Mg2SnZnO4 (P2/m)

The starting structure is that of MgZnO2 (R-3m), with 1/2 of the Zn replaced by Sn in one ordered arrangement.

Method
HSE06: hybrid DFT (VASP), gave the structure
r2SCAN: meta-GGA DFT (VASP), relaxed for itself
MACE-MPA-0: machine-learned potential, relaxed for itself
TM: meta-GGA DFT (VASP), relaxed for itself

Computing times, on virtual CPUs of a shared AMD EPYC server
Method | k-points | One run
HSE06 (VASP) | 3×5×3 | 6.5 min on 8 CPUs
r2SCAN (VASP) | 5×8×5 | 5.5 min on 1 CPU
TM (VASP) | 5×8×5 | 4.1 min on 2 CPUs
SCAN (VASP) | 5×8×5 | 3.6 min on 2 CPUs
M06-SX (VASP) | 3×5×3 | 7 min on 8 CPUs
MACE-MPA-0 | n/a | under 1 s on 1 CPU
One run is the wall time to compute the 8-atom cell from scratch, at fixed geometry with those k-points, plus any analysis of its bands, orbitals and charges, which differs between methods. Semilocal runs correct the energies, forces and stresses of HSE06 (VASP) and M06-SX (VASP) for a coarse k-mesh, and a single run's time leaves them out.

A machine-learned potential finds that this structure, once disturbed, distorts and gains at least 127 meV per atom. TM is Tao and Mo's meta-GGA, which comes from an expansion of the density matrix. TM typically makes a semiconductor's gap 1.0 eV too narrow. The HSE06 k-mesh is coarse, which can put its gap about 0.05 eV off.

Properties
Property | HSE06 | r2SCAN | MACE-MPA-0 | TM
Band gap (eV) | 1.27 | 0.85 | n/a | 0.52
Formation energy (eV/atom) | −1.755 | −1.919 | −1.883 | −1.850
Volume per atom (Å³) | 11.41 | 11.40 | 11.72 | 11.34
Harmonic-mean electron mass (m_e) | 0.444 | n/a | n/a | n/a
Highest TO phonon at Γ (cm⁻¹) | n/a | n/a | 498 | n/a

In HSE06 the gap is indirect. Local-orbital BLYP+D3 in the program SIESTA disagrees on the harmonic-mean electron mass, giving 0.681 m_e.

Stability
At 0 K, PBEsol in the program VASP finds it unstable against strain.

Structure
{"space_group": "P2/m (No. 10)", "abc_angstrom": [5.507, 3.07, 5.839], "angles": [90, 112.32, 90], "sites": [["O", "2m", 0.7493, 0, 0.1818], ["O", "2n", 0.2818, 0.5, 0.2544], ["Mg", "1a", 0, 0, 0], ["Mg", "1e", 0.5, 0.5, 0], ["Zn", "1g", 0.5, 0, 0.5], ["Sn", "1f", 0, 0.5, 0.5]]}

Mg has 6 O at 2.04 to 2.28 Å; Zn has 4 O at 2.13 Å; Sn has 6 O at 2.40 to 2.48 Å.